Crystal record: Tl2PtCl5Br (I4mm)

The starting structure is a calculated one from the Alexandria database (agm005167661).

How was it computed?
Structure relaxed by HSE06 in a DFT program. Relaxed separately: r2SCAN and the machine-learned potential MACE-MPA-0.

Computing times, on virtual CPUs of a shared AMD EPYC server
Method | k-points | One run
HSE06 | 5×5×5 | 62 s on 4 CPUs
r2SCAN | 5×5×5 | 55 s on 1 CPU
r2SCAN+rVV10 | 5×5×5 | 39 s on 1 CPU
HISS | 3×3×3 | 65 s on 1 CPU
MACE-MPA-0 | n/a | under 1 s on 1 CPU
One run is the wall time to compute the 9-atom cell from scratch, at fixed geometry with those k-points, plus any analysis of its bands, orbitals and charges, which differs between methods.

Spin-orbit coupling is left out of the properties listed below, though the crystal holds Pt and Tl. The formation energy's elemental references include the Br2 molecule.

What does the calculation predict?
Property | Method and value
Band gap (eV) | HSE06 gives 2.76, r2SCAN gives 1.70
Formation energy (eV/atom) | HSE06 gives −0.862, r2SCAN gives −0.964, MACE-MPA-0 gives −0.890
Volume per atom (Å³) | HSE06 gives 28.62, r2SCAN gives 27.25, MACE-MPA-0 gives 30.17
Bulk modulus (GPa) | MACE-MPA-0 gives 8
Harmonic-mean electron mass (m_e) | r2SCAN gives 0.620
Highest TO phonon at Γ (cm⁻¹) | MACE-MPA-0 gives 327

In HSE06 the gap is indirect.

What is known of its stability?
At 0 K, PBEsol in a DFT program finds a vibration that is very soft or unstable.

Where are the atoms?
The crystal is tetragonal (I4mm). Its primitive cell in POSCAR format:
Tl2PtCl5Br
1.0
-3.5685 3.5685 5.0564
3.5685 -3.5685 5.0564
3.5685 3.5685 -5.0564
Cl Br Pt Tl
5 1 1 2
Direct
0.0163 0.0163 0
0.4767 0.4767 0.4595
0.4767 0.0172 0
0.0172 0.0172 0.5405
0.0172 0.4767 0
0.4891 0.4891 0
0.2468 0.2468 0
0.4989 0.9989 0.5
0.9989 0.4989 0.5

Pt has 1 Br at 2.45 and 5 Cl at 2.32 to 2.33 Å.